Relaxed structures: Cd3Zn3S2Te4

Biaxial strain was applied to Cd3Zn3S2Te4 in the (001) plane. Positive strain is tensile. Indices refer to the conventional cell of the ordered crystal (Cm). The atoms and the rest of the lattice relaxed, so that the only stress is the imposed one.

Cd3Zn3S2Te4 (Cm), relaxed in PBEsol:
{"group": "Cm", "cell": {"a": 22.284, "b": 4.259, "c": 7.008, "beta": 90.06}, "sites": [["Cd", "2a", 0.2175, 0, 0.0109], ["Cd", "2a", 0.3889, 0.5, 0.9649], ["Cd", "2a", 0.4469, 0, 0.5151], ["S", "2a", 0.059, 0.5, 0.6304], ["S", "2a", 0.3875, 0.5, 0.6077], ["Te", "2a", 0.1013, 0, 0.1367], ["Te", "2a", 0.2208, 0, 0.6165], ["Te", "2a", 0.2809, 0.5, 0.1492], ["Te", "2a", 0.4508, 0, 0.1143], ["Zn", "2a", 0.0575, 0.5, 0.9656], ["Zn", "2a", 0.1036, 0, 0.5187], ["Zn", "2a", 0.2853, 0.5, 0.52]]}

Cd3Zn3S2Te4 (Cm), relaxed in r2SCAN+D3(BJ)-ATM:
{"group": "Cm", "cell": {"a": 22.401, "b": 4.273, "c": 7.041, "beta": 90.09}, "sites": [["Cd", "2a", 0.2174, 0, 0.0108], ["Cd", "2a", 0.3887, 0.5, 0.9638], ["Cd", "2a", 0.447, 0, 0.5149], ["S", "2a", 0.0592, 0.5, 0.6317], ["S", "2a", 0.3872, 0.5, 0.6066], ["Te", "2a", 0.1014, 0, 0.1377], ["Te", "2a", 0.2209, 0, 0.6165], ["Te", "2a", 0.281, 0.5, 0.1491], ["Te", "2a", 0.4508, 0, 0.1137], ["Zn", "2a", 0.0574, 0.5, 0.9669], ["Zn", "2a", 0.1039, 0, 0.5193], ["Zn", "2a", 0.2851, 0.5, 0.519]]}

Cd3Zn3S2Te4 (Cm), +0.5% biaxial strain in the (001) plane, relaxed in HSE06:
{"group": "Cm", "cell": {"a": 22.672, "b": 4.336, "c": 7.065, "beta": 90.1}, "sites": [["Cd", "2a", 0.2179, 0, 0.0123], ["Cd", "2a", 0.3892, 0.5, 0.9677], ["Cd", "2a", 0.4463, 0, 0.5156], ["S", "2a", 0.0584, 0.5, 0.6296], ["S", "2a", 0.3876, 0.5, 0.6089], ["Te", "2a", 0.1018, 0, 0.1344], ["Te", "2a", 0.2211, 0, 0.6166], ["Te", "2a", 0.2808, 0.5, 0.1469], ["Te", "2a", 0.4506, 0, 0.1138], ["Zn", "2a", 0.0572, 0.5, 0.9667], ["Zn", "2a", 0.1039, 0, 0.5181], ["Zn", "2a", 0.2853, 0.5, 0.5194]]}

Cd3Zn3S2Te4 (Cm), +0.5% biaxial strain in the (001) plane, relaxed in PBEsol:
{"group": "Cm", "cell": {"a": 22.395, "b": 4.28, "c": 6.983, "beta": 90.08}, "sites": [["Cd", "2a", 0.2175, 0, 0.0119], ["Cd", "2a", 0.389, 0.5, 0.9664], ["Cd", "2a", 0.4467, 0, 0.5163], ["S", "2a", 0.0589, 0.5, 0.6296], ["S", "2a", 0.3874, 0.5, 0.6074], ["Te", "2a", 0.1013, 0, 0.1355], ["Te", "2a", 0.2209, 0, 0.6157], ["Te", "2a", 0.2809, 0.5, 0.1481], ["Te", "2a", 0.4509, 0, 0.1138], ["Zn", "2a", 0.0575, 0.5, 0.9659], ["Zn", "2a", 0.1037, 0, 0.5188], ["Zn", "2a", 0.2853, 0.5, 0.5205]]}

Cd3Zn3S2Te4 (Cm), +0.5% biaxial strain in the (001) plane, relaxed in r2SCAN:
{"group": "Cm", "cell": {"a": 22.618, "b": 4.318, "c": 7.046, "beta": 90.11}, "sites": [["Cd", "2a", 0.2176, 0, 0.0121], ["Cd", "2a", 0.3889, 0.5, 0.9661], ["Cd", "2a", 0.4467, 0, 0.516], ["S", "2a", 0.059, 0.5, 0.631], ["S", "2a", 0.387, 0.5, 0.6071], ["Te", "2a", 0.1015, 0, 0.1359], ["Te", "2a", 0.221, 0, 0.616], ["Te", "2a", 0.2809, 0.5, 0.1477], ["Te", "2a", 0.4509, 0, 0.113], ["Zn", "2a", 0.0573, 0.5, 0.9671], ["Zn", "2a", 0.104, 0, 0.5188], ["Zn", "2a", 0.2851, 0.5, 0.5191]]}

Cd3Zn3S2Te4 (Cm), +1% biaxial strain in the (001) plane, relaxed in HSE06:
{"group": "Cm", "cell": {"a": 22.785, "b": 4.357, "c": 7.042, "beta": 90.11}, "sites": [["Cd", "2a", 0.2179, 0, 0.0133], ["Cd", "2a", 0.3893, 0.5, 0.969], ["Cd", "2a", 0.4461, 0, 0.5167], ["S", "2a", 0.0583, 0.5, 0.629], ["S", "2a", 0.3875, 0.5, 0.6086], ["Te", "2a", 0.1019, 0, 0.1334], ["Te", "2a", 0.2211, 0, 0.6159], ["Te", "2a", 0.2808, 0.5, 0.1458], ["Te", "2a", 0.4506, 0, 0.1133], ["Zn", "2a", 0.0571, 0.5, 0.9669], ["Zn", "2a", 0.104, 0, 0.5181], ["Zn", "2a", 0.2853, 0.5, 0.5198]]}

Cd3Zn3S2Te4 (Cm), +1% biaxial strain in the (001) plane, relaxed in PBEsol:
{"group": "Cm", "cell": {"a": 22.507, "b": 4.302, "c": 6.959, "beta": 90.09}, "sites": [["Cd", "2a", 0.2175, 0, 0.0129], ["Cd", "2a", 0.3892, 0.5, 0.9678], ["Cd", "2a", 0.4466, 0, 0.5176], ["S", "2a", 0.0589, 0.5, 0.6289], ["S", "2a", 0.3873, 0.5, 0.6071], ["Te", "2a", 0.1014, 0, 0.1345], ["Te", "2a", 0.2209, 0, 0.6149], ["Te", "2a", 0.2808, 0.5, 0.147], ["Te", "2a", 0.451, 0, 0.1133], ["Zn", "2a", 0.0574, 0.5, 0.9662], ["Zn", "2a", 0.1037, 0, 0.5189], ["Zn", "2a", 0.2853, 0.5, 0.521]]}

Cd3Zn3S2Te4 (Cm), +1% biaxial strain in the (001) plane, relaxed in r2SCAN:
{"group": "Cm", "cell": {"a": 22.73, "b": 4.34, "c": 7.022, "beta": 90.12}, "sites": [["Cd", "2a", 0.2176, 0, 0.0131], ["Cd", "2a", 0.3891, 0.5, 0.9676], ["Cd", "2a", 0.4465, 0, 0.5172], ["S", "2a", 0.059, 0.5, 0.6303], ["S", "2a", 0.3869, 0.5, 0.6068], ["Te", "2a", 0.1016, 0, 0.1348], ["Te", "2a", 0.2211, 0, 0.6153], ["Te", "2a", 0.2809, 0.5, 0.1467], ["Te", "2a", 0.451, 0, 0.1126], ["Zn", "2a", 0.0573, 0.5, 0.9673], ["Zn", "2a", 0.1041, 0, 0.5188], ["Zn", "2a", 0.2851, 0.5, 0.5195]]}

Cd3Zn3S2Te4 (Cm), +1.5% biaxial strain in the (001) plane, relaxed in HSE06:
{"group": "Cm", "cell": {"a": 22.898, "b": 4.379, "c": 7.02, "beta": 90.12}, "sites": [["Cd", "2a", 0.2179, 0, 0.0142], ["Cd", "2a", 0.3894, 0.5, 0.9703], ["Cd", "2a", 0.446, 0, 0.5178], ["S", "2a", 0.0583, 0.5, 0.6284], ["S", "2a", 0.3874, 0.5, 0.6084], ["Te", "2a", 0.102, 0, 0.1325], ["Te", "2a", 0.2211, 0, 0.6153], ["Te", "2a", 0.2807, 0.5, 0.1448], ["Te", "2a", 0.4507, 0, 0.1128], ["Zn", "2a", 0.0571, 0.5, 0.9672], ["Zn", "2a", 0.104, 0, 0.5181], ["Zn", "2a", 0.2853, 0.5, 0.5203]]}

Cd3Zn3S2Te4 (Cm), +1.5% biaxial strain in the (001) plane, relaxed in PBEsol:
{"group": "Cm", "cell": {"a": 22.618, "b": 4.323, "c": 6.935, "beta": 90.1}, "sites": [["Cd", "2a", 0.2176, 0, 0.0138], ["Cd", "2a", 0.3893, 0.5, 0.9692], ["Cd", "2a", 0.4464, 0, 0.5188], ["S", "2a", 0.0588, 0.5, 0.6282], ["S", "2a", 0.3872, 0.5, 0.6067], ["Te", "2a", 0.1015, 0, 0.1334], ["Te", "2a", 0.2209, 0, 0.6141], ["Te", "2a", 0.2808, 0.5, 0.1459], ["Te", "2a", 0.4511, 0, 0.1128], ["Zn", "2a", 0.0574, 0.5, 0.9666], ["Zn", "2a", 0.1038, 0, 0.519], ["Zn", "2a", 0.2853, 0.5, 0.5215]]}

Cd3Zn3S2Te4 (Cm), +1.5% biaxial strain in the (001) plane, relaxed in r2SCAN:
{"group": "Cm", "cell": {"a": 22.843, "b": 4.361, "c": 6.999, "beta": 90.13}, "sites": [["Cd", "2a", 0.2176, 0, 0.0141], ["Cd", "2a", 0.3892, 0.5, 0.969], ["Cd", "2a", 0.4463, 0, 0.5184], ["S", "2a", 0.0589, 0.5, 0.6296], ["S", "2a", 0.3868, 0.5, 0.6066], ["Te", "2a", 0.1016, 0, 0.1338], ["Te", "2a", 0.2211, 0, 0.6146], ["Te", "2a", 0.2808, 0.5, 0.1456], ["Te", "2a", 0.4511, 0, 0.1121], ["Zn", "2a", 0.0572, 0.5, 0.9675], ["Zn", "2a", 0.1042, 0, 0.5188], ["Zn", "2a", 0.2851, 0.5, 0.5199]]}

Cd3Zn3S2Te4 (Cm), +1.5% biaxial strain in the (001) plane, relaxed in r2SCAN+D3(BJ)-ATM:
{"group": "Cm", "cell": {"a": 22.737, "b": 4.338, "c": 6.968, "beta": 90.13}, "sites": [["Cd", "2a", 0.2174, 0, 0.0139], ["Cd", "2a", 0.3892, 0.5, 0.9684], ["Cd", "2a", 0.4465, 0, 0.5188], ["S", "2a", 0.0591, 0.5, 0.6293], ["S", "2a", 0.3869, 0.5, 0.6058], ["Te", "2a", 0.1015, 0, 0.1343], ["Te", "2a", 0.2209, 0, 0.6143], ["Te", "2a", 0.2809, 0.5, 0.1457], ["Te", "2a", 0.4511, 0, 0.1123], ["Zn", "2a", 0.0573, 0.5, 0.9674], ["Zn", "2a", 0.104, 0, 0.5193], ["Zn", "2a", 0.285, 0.5, 0.5205]]}

Cd3Zn3S2Te4 (Cm), +1.5% biaxial strain in the (001) plane, other dimensions held, relaxed in HSE06:
{"group": "Cm", "cell": {"a": 22.898, "b": 4.379, "c": 7.089, "beta": 90.09}, "sites": [["Cd", "2a", 0.2181, 0, 0.0131], ["Cd", "2a", 0.3893, 0.5, 0.9693], ["Cd", "2a", 0.446, 0, 0.5162], ["S", "2a", 0.0581, 0.5, 0.6297], ["S", "2a", 0.3874, 0.5, 0.6095], ["Te", "2a", 0.1021, 0, 0.1331], ["Te", "2a", 0.2212, 0, 0.6164], ["Te", "2a", 0.2808, 0.5, 0.1458], ["Te", "2a", 0.4505, 0, 0.1133], ["Zn", "2a", 0.057, 0.5, 0.9671], ["Zn", "2a", 0.1041, 0, 0.5176], ["Zn", "2a", 0.2854, 0.5, 0.519]]}

Cd3Zn3S2Te4 (Cm), +1.5% biaxial strain in the (001) plane, other dimensions held, relaxed in PBEsol:
{"group": "Cm", "cell": {"a": 22.618, "b": 4.323, "c": 7.008, "beta": 90.06}, "sites": [["Cd", "2a", 0.2178, 0, 0.0126], ["Cd", "2a", 0.3892, 0.5, 0.9681], ["Cd", "2a", 0.4464, 0, 0.5169], ["S", "2a", 0.0586, 0.5, 0.6296], ["S", "2a", 0.3872, 0.5, 0.6082], ["Te", "2a", 0.1016, 0, 0.134], ["Te", "2a", 0.221, 0, 0.6154], ["Te", "2a", 0.2808, 0.5, 0.147], ["Te", "2a", 0.4509, 0, 0.1134], ["Zn", "2a", 0.0573, 0.5, 0.9664], ["Zn", "2a", 0.1038, 0, 0.5183], ["Zn", "2a", 0.2853, 0.5, 0.5201]]}

Cd3Zn3S2Te4 (Cm), +1.5% biaxial strain in the (001) plane, other dimensions held, relaxed in r2SCAN:
{"group": "Cm", "cell": {"a": 22.843, "b": 4.361, "c": 7.07, "beta": 90.09}, "sites": [["Cd", "2a", 0.2178, 0, 0.0129], ["Cd", "2a", 0.3891, 0.5, 0.9679], ["Cd", "2a", 0.4463, 0, 0.5166], ["S", "2a", 0.0588, 0.5, 0.6309], ["S", "2a", 0.3868, 0.5, 0.6078], ["Te", "2a", 0.1018, 0, 0.1344], ["Te", "2a", 0.2212, 0, 0.6158], ["Te", "2a", 0.2809, 0.5, 0.1466], ["Te", "2a", 0.4509, 0, 0.1126], ["Zn", "2a", 0.0571, 0.5, 0.9674], ["Zn", "2a", 0.1042, 0, 0.5183], ["Zn", "2a", 0.2851, 0.5, 0.5187]]}
